Computed properties of W3TiS6Se2 (P3m1)

This crystal was built from W3MoS6Se2 (P3m1; itself made from WS2 by substitution) by replacing Mo by Ti.

How was it computed?
We optimised the atoms and lattice with plane-wave PBE+D3(BJ) in VASP, keeping the symmetry.

Computing times, on virtual CPUs of a shared server
Method | k-points | One run
PBE+D3(BJ) (VASP) | 11×11×1 | 1.8 min on 4 CPUs
r2SCAN (VASP) | 11×11×1 | 39 min on 1 CPU
HSE06 (VASP) | 6×6×1 | 14 min on 8 CPUs
One run is the wall time to compute the 12-atom cell from scratch, at fixed geometry with those k-points, plus any analysis of its bands, orbitals and charges, which differs between methods.

The density of states is a broadened average over interpolated bands, and can be 20% or more from the value at the Fermi level itself. The formation energy's elemental references include the S8 molecule.

What does the calculation predict?
Formation energy (eV/atom): PBE+D3(BJ) gives −0.919
Volume per atom (Å³): PBE+D3(BJ) gives 18.15
Density of states within 0.4 eV of E_F (states/eV per atom): PBE+D3(BJ) gives 0.17

It has no band gap in PBE+D3(BJ), and the states at the Fermi level are mainly Ti d, W d and S p.

Where are the atoms?
The crystal is trigonal (P3m1). Its primitive cell in POSCAR format:
W3TiS6Se2
1.0
1.6087 2.7864 0
1.6087 -2.7864 0
0 0 -24.2904
S Se Ti W
6 2 1 3
Direct
0.3333 0.6667 0.0594
0.6667 0.3333 0.4435
0.3333 0.6667 0.1872
0.3333 0.6667 0.5615
0.6667 0.3333 0.9406
0.3333 0.6667 0.687
0.6667 0.3333 0.3094
0.6667 0.3333 0.8065
0.6667 0.3333 0.6241
0.6667 0.3333 0.1233
0.3333 0.6667 0.3803
0.3333 0.6667 0.8774